Relaxed structures: BaCaHf2O6

In BaCaHf2O6, one O atom in 18 (site 2 of 3) was replaced by N or Cl. All runs used one cell of 30 atoms, in which the atoms and the lattice relaxed.

BaCaHf2O6 (Imm2), relaxed in r2SCAN:
{"group": "Imm2", "cell": {"a": 5.835, "b": 8.135, "c": 5.79}, "sites": [["Ba", "2b", 0, 0.5, 0.5015], ["Ca", "2a", 0, 0, 0.476], ["Hf", "4d", 0, 0.2494, 0.9987], ["O", "2a", 0, 0, 0.8985], ["O", "2b", 0, 0.5, 0.0541], ["O", "8e", 0.234, 0.2074, 0.2681]]}

BaCaHf2O6 (Imm2), relaxed in r2SCAN+rVV10:
{"group": "Imm2", "cell": {"a": 5.818, "b": 8.109, "c": 5.776}, "sites": [["Ba", "2a", 0, 0, 0.5015], ["Ca", "2b", 0, 0.5, 0.4767], ["Hf", "4d", 0, 0.2507, 0.9987], ["O", "2a", 0, 0, 0.0546], ["O", "2b", 0, 0.5, 0.897], ["O", "8e", 0.2338, 0.293, 0.2682]]}

N substituting for O (site 2 of 3) in BaCaHf2O6 (Imm2), 1 in 18, spin-polarized, relaxed in r2SCAN:
30
Lattice="-5.8114 0 0 0 -8.2057 0 2.9057 4.1028 8.6951" pbc="T T T"
Hf 0 -6.152 0.004
Hf 0 -2.054 0.004
Ca -2.906 0 0.169
O 0 -4.103 0.56
O -4.274 -6.499 1.355
O -1.537 -6.499 1.355
O -4.274 -1.707 1.355
O -1.537 -1.707 1.355
O -2.906 -4.103 2.56
Hf -2.906 -6.148 2.907
Hf -2.906 -2.058 2.907
Ba 0 0 2.899
Ca 0 -4.103 2.998
O -2.906 0 3.457
O -1.363 -5.768 4.239
O 1.363 -5.768 4.239
O -1.363 -2.437 4.239
O 1.363 -2.437 4.239
N 0 0 5.467
Ba -2.906 -4.103 5.799
Hf 0 -2.109 5.798
Hf 0 2.109 5.798
Ca -2.906 0 5.926
O 0 -4.103 6.439
O -1.536 -1.713 7.148
O 1.536 -1.713 7.148
O -1.536 1.713 7.148
O 1.536 1.713 7.148
O -2.906 -4.103 8.394
Ba 0 0 8.682

N substituting for O (site 2 of 3) in BaCaHf2O6 (Imm2), 1 in 18, spin-polarized, relaxed in PBEsol:
30
Lattice="-5.786 0 0 0 -8.157 0 2.893 4.0785 8.6582" pbc="T T T"
Hf 0 -6.114 0.006
Hf 0 -2.043 0.006
Ca -2.893 0 0.17
O 0 -4.079 0.583
O -4.255 -6.48 1.347
O -1.531 -6.48 1.347
O -4.255 -1.677 1.347
O -1.531 -1.677 1.347
O -2.893 -4.079 2.53
Hf -2.893 -6.114 2.893
Hf -2.893 -2.043 2.893
Ba 0 0 2.897
Ca 0 -4.079 2.995
O -2.893 0 3.465
O -1.356 -5.719 4.218
O 1.356 -5.719 4.218
O -1.356 -2.438 4.218
O 1.356 -2.438 4.218
N 0 0 5.424
Ba -2.893 -4.079 5.769
Hf 0 -2.092 5.773
Hf 0 2.092 5.773
Ca -2.893 0 5.903
O 0 -4.079 6.436
O -1.531 -1.683 7.116
O 1.531 -1.683 7.116
O -1.531 1.683 7.116
O 1.531 1.683 7.116
O -2.893 -4.079 8.333
Ba 0 0 8.639

N substituting for O (site 2 of 3) in BaCaHf2O6 (Imm2), 1 in 18, spin-polarized, relaxed in r2SCAN+rVV10:
30
Lattice="-5.794 0 0 0 -8.1788 0 2.897 4.0894 8.6748" pbc="T T T"
Hf 0 -6.131 0.004
Hf 0 -2.048 0.004
Ca -2.897 0 0.165
O 0 -4.089 0.566
O -4.261 -6.481 1.352
O -1.533 -6.481 1.352
O -4.261 -1.698 1.352
O -1.533 -1.698 1.352
O -2.897 -4.089 2.551
Hf -2.897 -6.128 2.9
Hf -2.897 -2.05 2.9
Ba 0 0 2.893
Ca 0 -4.089 2.987
O -2.897 0 3.458
O -1.358 -5.745 4.228
O 1.358 -5.745 4.228
O -1.358 -2.434 4.228
O 1.358 -2.434 4.228
N 0 0 5.45
Ba -2.897 -4.089 5.786
Hf 0 -2.103 5.784
Hf 0 2.103 5.784
Ca -2.897 0 5.909
O 0 -4.089 6.435
O -1.532 -1.703 7.13
O 1.532 -1.703 7.13
O -1.532 1.703 7.13
O 1.532 1.703 7.13
O -2.897 -4.089 8.372
Ba 0 0 8.662

N substituting for O (site 2 of 3) in BaCaHf2O6 (Imm2), 1 in 18, spin-polarized, relaxed in HSE06:
30
Lattice="-5.811 0 0 0 -8.2134 0 2.9055 4.1067 8.6877" pbc="T T T"
Hf 0 -6.159 0.002
Hf 0 -2.054 0.002
Ca -2.905 0 0.175
O 0 -4.107 0.555
O -4.278 -6.508 1.359
O -1.533 -6.508 1.359
O -4.278 -1.706 1.359
O -1.533 -1.706 1.359
O -2.905 -4.107 2.547
Hf -2.905 -6.151 2.903
Hf -2.905 -2.062 2.903
Ba 0 0 2.894
Ca 0 -4.107 2.995
O -2.905 0 3.45
O -1.367 -5.77 4.24
O 1.367 -5.77 4.24
O -1.367 -2.444 4.24
O 1.367 -2.444 4.24
N 0 0 5.452
Ba -2.905 -4.107 5.791
Hf 0 -2.114 5.793
Hf 0 2.114 5.793
Ca -2.905 0 5.921
O 0 -4.107 6.429
O -1.532 -1.713 7.145
O 1.532 -1.713 7.145
O -1.532 1.713 7.145
O 1.532 1.713 7.145
O -2.905 -4.107 8.377
Ba 0 0 8.671

Cl substituting for O (site 2 of 3) in BaCaHf2O6 (Imm2), 1 in 18, relaxed in r2SCAN:
30
Lattice="-5.8187 0 0.034 0 -8.4079 0 2.8587 4.2039 8.7201" pbc="T T T"
Ba -2.895 -4.198 0.133
Ca -3.072 0.006 0.114
O -5.532 -4.198 0.221
O -4.28 -6.637 1.428
O -4.28 -1.758 1.428
O -1.382 -6.053 1.528
O -1.382 -2.342 1.528
Ca -0.137 -4.198 2.672
Ba -0.006 0.006 2.785
O -3.411 -4.198 2.884
Hf -2.916 -6.294 2.959
Hf -2.916 -2.101 2.959
O -2.65 0.006 3.035
O -1.317 -5.822 4.282
O -1.317 -2.574 4.282
O -4.312 -1.852 4.479
O -4.312 1.865 4.479
Ca -3.577 0.006 5.739
Ba -2.868 -4.198 5.825
Hf -0.006 -2.313 5.847
Cl -0.946 0.006 5.817
Hf -0.006 2.325 5.847
O 0.417 -4.198 6.081
O 1.477 -1.673 7.2
O 1.477 1.686 7.2
O -1.388 -2.493 7.399
O -1.388 2.506 7.399
O 2.354 -4.198 8.705
Hf -2.963 -2.096 8.734
Hf -2.963 2.109 8.734

Cl substituting for O (site 2 of 3) in BaCaHf2O6 (Imm2), 1 in 18, relaxed in PBEsol:
30
Lattice="-5.7993 0 0.0377 0 -8.3543 0 2.8433 4.1771 8.6745" pbc="T T T"
Ba -2.884 -4.171 0.131
Ca -3.071 0.006 0.095
O -5.496 -4.171 0.234
O -4.263 -6.615 1.417
O -4.263 -1.727 1.417
O -1.375 -6.005 1.526
O -1.375 -2.337 1.526
Ca -0.139 -4.171 2.654
Ba -0.007 0.006 2.769
Hf -2.906 -6.254 2.945
O -3.415 -4.171 2.866
Hf -2.906 -2.087 2.945
O -2.629 0.006 3.045
O -1.318 -5.77 4.266
O -1.318 -2.572 4.266
O -4.307 -1.836 4.458
O -4.307 1.849 4.458
Ca -3.567 0.006 5.701
Ba -2.857 -4.171 5.793
Hf -0.006 -2.296 5.818
Cl -0.953 0.006 5.785
Hf -0.006 2.309 5.818
O 0.436 -4.171 6.089
O 1.461 -1.638 7.165
O 1.461 1.65 7.165
O -1.396 -2.483 7.354
O -1.396 2.496 7.354
O 2.326 -4.171 8.659
Hf -2.96 -2.083 8.691
Hf -2.96 2.095 8.691

Cl substituting for O (site 2 of 3) in BaCaHf2O6 (Imm2), 1 in 18, relaxed in r2SCAN+rVV10:
30
Lattice="-5.8059 0 0.0414 0 -8.3738 0 2.8411 4.1869 8.6882" pbc="T T T"
Ba -2.89 -4.181 0.132
Ca -3.056 0.006 0.097
O -5.519 -4.181 0.243
O -4.269 -6.621 1.425
O -4.269 -1.74 1.425
O -1.38 -6.039 1.524
O -1.38 -2.322 1.524
Ca -0.131 -4.181 2.669
Ba -0.013 0.006 2.775
O -3.409 -4.181 2.869
Hf -2.914 -6.267 2.952
Hf -2.914 -2.094 2.952
O -2.652 0.006 3.067
O -1.313 -5.786 4.266
O -1.313 -2.575 4.266
O -4.309 -1.868 4.469
O -4.309 1.881 4.469
Ca -3.576 0.006 5.7
Ba -2.875 -4.181 5.806
Hf -0.015 -2.303 5.83
Cl -0.955 0.006 5.796
Hf -0.015 2.316 5.83
O 0.411 -4.181 6.107
O 1.465 -1.652 7.171
O 1.465 1.664 7.171
O -1.398 -2.477 7.377
O -1.398 2.49 7.377
O 2.329 -4.181 8.663
Hf -2.97 -2.087 8.708
Hf -2.97 2.1 8.708

Cl substituting for O (site 2 of 3) in BaCaHf2O6 (Imm2), 1 in 18, relaxed in HSE06:
30
Lattice="-5.8211 0 0.0272 0 -8.4118 0 2.8701 4.2059 8.7196" pbc="T T T"
Ba -2.895 -4.2 0.136
Ca -3.076 0.006 0.143
O -5.524 -4.2 0.198
O -4.285 -6.633 1.426
O -4.285 -1.766 1.426
O -1.38 -6.04 1.524
O -1.38 -2.359 1.524
Ca -0.138 -4.2 2.671
Ba 0.002 0.006 2.791
O -3.404 -4.2 2.885
Hf -2.912 -6.299 2.955
Hf -2.912 -2.1 2.955
O -2.633 0.006 2.975
O -1.318 -5.838 4.282
O -1.318 -2.561 4.282
O -4.303 -1.832 4.473
O -4.303 1.844 4.473
Ba -2.857 -4.2 5.818
Hf 0.002 -2.311 5.842
Ca -3.588 0.006 5.764
Cl -0.966 0.006 5.829
Hf 0.002 2.323 5.842
O 0.434 -4.2 6.015
O 1.481 -1.686 7.207
O 1.481 1.699 7.207
O -1.378 -2.508 7.391
O -1.378 2.521 7.391
O 2.367 -4.2 8.716
Hf -2.952 -2.098 8.729
Hf -2.952 2.111 8.729
